Relaxed structures: SeO3

Hydrostatic pressure was applied to SeO3. The atoms and the lattice relaxed at each pressure.

SeO3 (P-421c), relaxed in r2SCAN+D3(BJ) (VASP):
{"group": "P-42_1c", "cell": {"a": 9.6, "c": 5.073}, "sites": [["O", "8e", 0.0576, 0.6588, 0.1314], ["O", "8e", 0.1026, 0.2517, 0.6842], ["O", "8e", 0.1048, 0.1158, 0.1671], ["Se", "8e", 0.0127, 0.2286, 0.9445]]}

SeO3 (P-421c), relaxed in rev-vdW-DF2 (VASP):
{"group": "P-42_1c", "cell": {"a": 9.742, "c": 5.145}, "sites": [["O", "8e", 0.0556, 0.6567, 0.1217], ["O", "8e", 0.1039, 0.1165, 0.1707], ["O", "8e", 0.104, 0.2477, 0.6801], ["Se", "8e", 0.0136, 0.2278, 0.9404]]}

SeO3 (P-421c), at 2 GPa, relaxed in r2SCAN+D3(BJ) (VASP):
{"group": "P-42_1c", "cell": {"a": 9.419, "c": 4.833}, "sites": [["O", "8e", 0.0587, 0.6572, 0.1507], ["O", "8e", 0.1071, 0.1138, 0.1777], ["O", "8e", 0.108, 0.2567, 0.6786], ["Se", "8e", 0.0151, 0.2319, 0.9496]]}

SeO3 (P-421c), at 2 GPa, relaxed in rev-vdW-DF2 (VASP):
{"group": "P-42_1c", "cell": {"a": 9.516, "c": 4.873}, "sites": [["O", "8e", 0.0569, 0.6543, 0.1446], ["O", "8e", 0.1069, 0.1139, 0.183], ["O", "8e", 0.1109, 0.2539, 0.6747], ["Se", "8e", 0.0167, 0.2321, 0.9469]]}

SeO3 (P-421c), at 4 GPa, relaxed in r2SCAN+D3(BJ) (VASP):
{"group": "P-42_1c", "cell": {"a": 9.291, "c": 4.702}, "sites": [["O", "8e", 0.0597, 0.6561, 0.163], ["O", "8e", 0.1086, 0.1123, 0.1841], ["O", "8e", 0.1117, 0.2592, 0.676], ["Se", "8e", 0.0168, 0.2341, 0.9535]]}

SeO3 (P-421c), at 4 GPa, relaxed in rev-vdW-DF2 (VASP):
{"group": "P-42_1c", "cell": {"a": 9.395, "c": 4.699}, "sites": [["O", "8e", 0.0595, 0.6561, 0.1686], ["O", "8e", 0.109, 0.111, 0.1917], ["O", "8e", 0.1139, 0.2597, 0.6752], ["Se", "8e", 0.0182, 0.2346, 0.9562]]}

SeO3 (P-421c), at 6 GPa, relaxed in r2SCAN+D3(BJ) (VASP):
{"group": "P-42_1c", "cell": {"a": 9.182, "c": 4.615}, "sites": [["O", "8e", 0.0601, 0.6548, 0.1713], ["O", "8e", 0.1098, 0.1109, 0.1885], ["O", "8e", 0.1148, 0.2603, 0.6737], ["Se", "8e", 0.0186, 0.2359, 0.9564]]}

SeO3 (P-421c), at 6 GPa, relaxed in rev-vdW-DF2 (VASP):
{"group": "P-42_1c", "cell": {"a": 9.268, "c": 4.609}, "sites": [["O", "8e", 0.0598, 0.6544, 0.1776], ["O", "8e", 0.1091, 0.8895, 0.8036], ["O", "8e", 0.1177, 0.2605, 0.6729], ["Se", "8e", 0.0208, 0.2366, 0.96]]}
